Relaxed structures: Au2Al

Biaxial strain was applied to Au2Al in the (110) plane. Positive strain is tensile. The atoms and the rest of the lattice relaxed, so that the only stress is the imposed one.

Au2Al (I4/mmm), +1% biaxial strain in the (110) plane, relaxed in r2SCAN (our DFT code):
{"group": "Fmmm", "cell": {"a": 4.672, "b": 4.777, "c": 8.88}, "sites": [["Al", "4a", 0, 0, 0], ["Au", "8i", 0, 0, 0.3445]]}

Au2Al (I4/mmm), +1% biaxial strain in the (110) plane, relaxed in PBEsol (our DFT code):
{"group": "Fmmm", "cell": {"a": 4.653, "b": 4.757, "c": 8.818}, "sites": [["Al", "4a", 0, 0, 0], ["Au", "8i", 0, 0, 0.3438]]}

Au2Al (I4/mmm), +1% biaxial strain in the (110) plane, relaxed in LDA (GPAW):
{"group": "Fmmm", "cell": {"a": 4.613, "b": 4.721, "c": 8.834}, "sites": [["Al", "4a", 0, 0, 0], ["Au", "8i", 0, 0, 0.3444]]}

Au2Al (I4/mmm), +1% biaxial strain in the (110) plane, relaxed in r2SCAN+SOC (our DFT code):
{"group": "Fmmm", "cell": {"a": 4.667, "b": 4.773, "c": 8.826}, "sites": [["Al", "4a", 0, 0, 0], ["Au", "8i", 0, 0, 0.3442]]}

Au2Al (I4/mmm), +1% biaxial strain in the (110) plane, relaxed in mBEEF (VASP):
{"group": "Fmmm", "cell": {"a": 4.649, "b": 4.75, "c": 8.707}, "sites": [["Al", "4a", 0, 0, 0], ["Au", "8i", 0, 0, 0.3435]]}

Au2Al (I4/mmm), +1% biaxial strain in the (110) plane, relaxed in HSE06 (our DFT code):
{"group": "Fmmm", "cell": {"a": 4.637, "b": 4.755, "c": 8.974}, "sites": [["Al", "4a", 0, 0, 0], ["Au", "8i", 0, 0, 0.345]]}

Au2Al (I4/mmm), +2% biaxial strain in the (110) plane, relaxed in r2SCAN (our DFT code):
{"group": "Fmmm", "cell": {"a": 4.608, "b": 4.824, "c": 8.967}, "sites": [["Al", "4a", 0, 0, 0], ["Au", "8i", 0, 0, 0.3451]]}

Au2Al (I4/mmm), +2% biaxial strain in the (110) plane, relaxed in PBEsol (our DFT code):
{"group": "Fmmm", "cell": {"a": 4.592, "b": 4.804, "c": 8.906}, "sites": [["Al", "4a", 0, 0, 0], ["Au", "8i", 0, 0, 0.3445]]}

Au2Al (I4/mmm), +2% biaxial strain in the (110) plane, relaxed in LDA (GPAW):
{"group": "Fmmm", "cell": {"a": 4.552, "b": 4.768, "c": 8.922}, "sites": [["Al", "4a", 0, 0, 0], ["Au", "8i", 0, 0, 0.345]]}

Au2Al (I4/mmm), +2% biaxial strain in the (110) plane, relaxed in r2SCAN+SOC (our DFT code):
{"group": "Fmmm", "cell": {"a": 4.604, "b": 4.821, "c": 8.913}, "sites": [["Al", "4a", 0, 0, 0], ["Au", "8i", 0, 0, 0.3449]]}

Au2Al (I4/mmm), +2% biaxial strain in the (110) plane, relaxed in mBEEF (VASP):
{"group": "Fmmm", "cell": {"a": 4.59, "b": 4.797, "c": 8.793}, "sites": [["Al", "4a", 0, 0, 0], ["Au", "8i", 0, 0, 0.3442]]}

Au2Al (I4/mmm), +2% biaxial strain in the (110) plane, relaxed in HSE06 (our DFT code):
{"group": "Fmmm", "cell": {"a": 4.575, "b": 4.802, "c": 9.062}, "sites": [["Al", "4a", 0, 0, 0], ["Au", "8i", 0, 0, 0.3456]]}

Au2Al (I4/mmm), +3% biaxial strain in the (110) plane, relaxed in r2SCAN (our DFT code):
{"group": "Fmmm", "cell": {"a": 4.548, "b": 4.871, "c": 9.055}, "sites": [["Al", "4a", 0, 0, 0], ["Au", "8i", 0, 0, 0.3458]]}

Au2Al (I4/mmm), +3% biaxial strain in the (110) plane, relaxed in PBEsol (our DFT code):
{"group": "Fmmm", "cell": {"a": 4.534, "b": 4.851, "c": 8.993}, "sites": [["Al", "4a", 0, 0, 0], ["Au", "8i", 0, 0, 0.3451]]}

Au2Al (I4/mmm), +3% biaxial strain in the (110) plane, relaxed in LDA (GPAW):
{"group": "Fmmm", "cell": {"a": 4.496, "b": 4.815, "c": 9.009}, "sites": [["Al", "4a", 0, 0, 0], ["Au", "8i", 0, 0, 0.3456]]}

Au2Al (I4/mmm), +3% biaxial strain in the (110) plane, relaxed in r2SCAN+SOC (our DFT code):
{"group": "Fmmm", "cell": {"a": 4.545, "b": 4.868, "c": 9.0}, "sites": [["Al", "4a", 0, 0, 0], ["Au", "8i", 0, 0, 0.3456]]}

Au2Al (I4/mmm), +3% biaxial strain in the (110) plane, relaxed in mBEEF (VASP):
{"group": "Fmmm", "cell": {"a": 4.533, "b": 4.844, "c": 8.879}, "sites": [["Al", "4a", 0, 0, 0], ["Au", "8i", 0, 0, 0.3449]]}

Au2Al (I4/mmm), +3% biaxial strain in the (110) plane, relaxed in HSE06 (our DFT code):
{"group": "Fmmm", "cell": {"a": 4.526, "b": 4.849, "c": 9.151}, "sites": [["Al", "4a", 0, 0, 0], ["Au", "8i", 0, 0, 0.3462]]}

Au2Al (I4/mmm), +3% biaxial strain in the (110) plane, other dimensions held, relaxed in r2SCAN (our DFT code):
{"group": "Fmmm", "cell": {"a": 4.73, "b": 4.871, "c": 9.055}, "sites": [["Al", "4a", 0, 0, 0], ["Au", "8i", 0, 0, 0.3454]]}

Au2Al (I4/mmm), +3% biaxial strain in the (110) plane, other dimensions held, relaxed in PBEsol (our DFT code):
{"group": "Fmmm", "cell": {"a": 4.71, "b": 4.851, "c": 8.993}, "sites": [["Al", "4a", 0, 0, 0], ["Au", "8i", 0, 0, 0.3446]]}

Au2Al (I4/mmm), +3% biaxial strain in the (110) plane, other dimensions held, relaxed in LDA (GPAW):
{"group": "Fmmm", "cell": {"a": 4.675, "b": 4.815, "c": 9.009}, "sites": [["Al", "4a", 0, 0, 0], ["Au", "8i", 0, 0, 0.3451]]}

Au2Al (I4/mmm), +3% biaxial strain in the (110) plane, other dimensions held, relaxed in r2SCAN+SOC (our DFT code):
{"group": "Fmmm", "cell": {"a": 4.726, "b": 4.868, "c": 9.0}, "sites": [["Al", "4a", 0, 0, 0], ["Au", "8i", 0, 0, 0.3452]]}

Au2Al (I4/mmm), +3% biaxial strain in the (110) plane, other dimensions held, relaxed in mBEEF (VASP):
{"group": "Fmmm", "cell": {"a": 4.703, "b": 4.844, "c": 8.879}, "sites": [["Al", "4a", 0, 0, 0], ["Au", "8i", 0, 0, 0.3446]]}

Au2Al (I4/mmm), +3% biaxial strain in the (110) plane, other dimensions held, relaxed in HSE06 (our DFT code):
{"group": "Fmmm", "cell": {"a": 4.708, "b": 4.849, "c": 9.151}, "sites": [["Al", "4a", 0, 0, 0], ["Au", "8i", 0, 0, 0.3459]]}
